Relaxed structures: WNi3

In WNi3, every Ni atom was replaced by Fe, Cu, Pd or Pt. Each began in the structure of WNi3, and the atoms and the lattice relaxed within its symmetry.

WNi3 (P4/mmm), relaxed in BEEF-vdW (VASP):
{"group": "P4/mmm", "cell": {"a": 2.655, "c": 7.005}, "sites": [["Ni", "1b", 0, 0, 0.5], ["Ni", "2h", 0.5, 0.5, 0.2634], ["W", "1a", 0, 0, 0]]}

WFe3 (P4/mmm), spin-polarized, relaxed in PBEsol (VASP):
{"group": "P4/mmm", "cell": {"a": 2.887, "c": 5.786}, "sites": [["Fe", "1b", 0, 0, 0.5], ["Fe", "2h", 0.5, 0.5, 0.2654], ["W", "1a", 0, 0, 0]]}

WFe3 (P4/mmm), spin-polarized, relaxed in BEEF-vdW (VASP):
{"group": "P4/mmm", "cell": {"a": 2.927, "c": 5.907}, "sites": [["Fe", "1b", 0, 0, 0.5], ["Fe", "2h", 0.5, 0.5, 0.2649], ["W", "1a", 0, 0, 0]]}

WCu3 (P4/mmm), relaxed in r2SCAN (VASP):
{"group": "P4/mmm", "cell": {"a": 2.628, "c": 7.341}, "sites": [["Cu", "1b", 0, 0, 0.5], ["Cu", "2h", 0.5, 0.5, 0.2684], ["W", "1a", 0, 0, 0]]}

WCu3 (P4/mmm), relaxed in PBEsol (VASP):
{"group": "P4/mmm", "cell": {"a": 2.618, "c": 7.304}, "sites": [["Cu", "1b", 0, 0, 0.5], ["Cu", "2h", 0.5, 0.5, 0.2676], ["W", "1a", 0, 0, 0]]}

WCu3 (P4/mmm), relaxed in BEEF-vdW (VASP):
{"group": "P4/mmm", "cell": {"a": 2.658, "c": 7.525}, "sites": [["Cu", "1b", 0, 0, 0.5], ["Cu", "2h", 0.5, 0.5, 0.2646], ["W", "1a", 0, 0, 0]]}

WPd3 (P4/mmm), relaxed in PBEsol (VASP):
{"group": "P4/mmm", "cell": {"a": 2.745, "c": 7.814}, "sites": [["Pd", "1b", 0, 0, 0.5], ["Pd", "2h", 0.5, 0.5, 0.2432], ["W", "1a", 0, 0, 0]]}

WPd3 (P4/mmm), relaxed in BEEF-vdW (VASP):
{"group": "P4/mmm", "cell": {"a": 2.8, "c": 7.995}, "sites": [["Pd", "1b", 0, 0, 0.5], ["Pd", "2h", 0.5, 0.5, 0.24], ["W", "1a", 0, 0, 0]]}

WPt3 (P4/mmm), relaxed in r2SCAN (VASP):
{"group": "P4/mmm", "cell": {"a": 2.773, "c": 7.987}, "sites": [["Pt", "1b", 0, 0, 0.5], ["Pt", "2h", 0.5, 0.5, 0.2389], ["W", "1a", 0, 0, 0]]}

WPt3 (P4/mmm), relaxed in BEEF-vdW (VASP):
{"group": "P4/mmm", "cell": {"a": 2.807, "c": 8.045}, "sites": [["Pt", "1b", 0, 0, 0.5], ["Pt", "2h", 0.5, 0.5, 0.2373], ["W", "1a", 0, 0, 0]]}

WPt3 (P4/mmm), held on the lattice of WNi3, relaxed in r2SCAN (VASP):
{"group": "P4/mmm", "cell": {"a": 2.626, "c": 6.876}, "sites": [["Pt", "1b", 0, 0, 0.5], ["Pt", "2h", 0.5, 0.5, 0.2453], ["W", "1a", 0, 0, 0]]}

WPt3 (P4/mmm), held on the lattice of WNi3, relaxed in PBEsol (VASP):
{"group": "P4/mmm", "cell": {"a": 2.616, "c": 6.854}, "sites": [["Pt", "1b", 0, 0, 0.5], ["Pt", "2h", 0.5, 0.5, 0.2456], ["W", "1a", 0, 0, 0]]}

WPt3 (P4/mmm), held on the lattice of WNi3, relaxed in BEEF-vdW (VASP):
{"group": "P4/mmm", "cell": {"a": 2.655, "c": 7.005}, "sites": [["Pt", "1b", 0, 0, 0.5], ["Pt", "2h", 0.5, 0.5, 0.2449], ["W", "1a", 0, 0, 0]]}
